Relaxed structures: In2GaAs3

In In2GaAs3, every As atom was replaced by N, P or Sb. Each began in the structure of In2GaAs3, and the atoms and the lattice relaxed within its symmetry.

In2GaP3 (P3m1), held on the lattice of In2GaAs3, relaxed in PBEsol (VASP):
{"group": "P3m1", "cell": {"a": 4.208, "c": 10.332}, "sites": [["Ga", "1a", 0, 0, 0.9145], ["In", "1b", "1/3", "2/3", 0.2443], ["In", "1c", "2/3", "1/3", 0.5894], ["P", "1a", 0, 0, 0.6789], ["P", "1b", "1/3", "2/3", 0.9883], ["P", "1c", "2/3", "1/3", 0.3345]]}
